Tetragonal Ca4BiTeSBr from first principles

Ca4BiTeSBr was derived from Ca4BiTe2Br (I4/mmm) by replacing 50% of the Te by S in an ordered pattern.

Method
We optimised the atoms and lattice with plane-wave r2SCAN in our DFT code, keeping the symmetry. We then ran the hybrid HSE06 (our DFT code) on the result. For comparison we relaxed it with PBEsol (our DFT code).

Computing times, on virtual CPUs of a shared AMD EPYC server
Method | k-points | One run
r2SCAN (our DFT code) | 5×5×5 | 76 s on 1 CPU
PBEsol (our DFT code) | 5×5×5 | 32 s on 1 CPU
r2SCAN+D3(BJ) (our DFT code) | 5×5×5 | 60 s on 1 CPU
revM06 (VASP) | 3×3×3 | not given
HSE06 (our DFT code) | 3×3×3 | 64 s on 1 CPU
One run is the wall time to compute the 8-atom cell from scratch, at fixed geometry with those k-points, plus any analysis of its bands, orbitals and charges, which differs between methods.

Spin-orbit coupling is left out of the properties listed below, though the crystal holds Bi and Te. The formation energy's elemental references include the Br2 molecule and the S8 molecule.

Structure
data_Ca4BiTeSBr
_symmetry_space_group_name_H-M 'I-4m2'
_symmetry_Int_Tables_number 119
_cell_length_a 6.197
_cell_length_b 6.197
_cell_length_c 12.424
_cell_angle_alpha 90
_cell_angle_beta 90
_cell_angle_gamma 90
loop_
_atom_site_label
_atom_site_fract_x
_atom_site_fract_y
_atom_site_fract_z
Ca1 0 0.5 0.0196
Ca2 0 0 0.2454
Br1 0 0 0.5
S1 0 0.5 0.25
Te1 0.5 0 0.25
Bi1 0 0 0

Properties
Property | r2SCAN | HSE06 | PBEsol
Band gap (eV) | 1.50 | 1.89 | 1.00
Formation energy (eV/atom) | −1.827 | n/a | −1.606
Volume per atom (Å³) | 29.82 | n/a | 28.70
Mean static permittivity | 20.1 | n/a | n/a
Bulk modulus (GPa) | n/a | n/a | 39

In r2SCAN the gap is nearly direct; the valence edge is mainly Bi p; the conduction edge is mainly Ca d. revM06 typically makes a semiconductor's gap 1.3 eV too wide. The hybrid revM06 in the program VASP disagrees on the band gap, giving 3.33 eV.

Stability
At 0 K, r2SCAN finds no imaginary vibration at the zone centre. Its r2SCAN energy of mixing from Ca4BiTe2Br and Ca4BiS2Br in the I4/mmm structure is +4 meV/atom.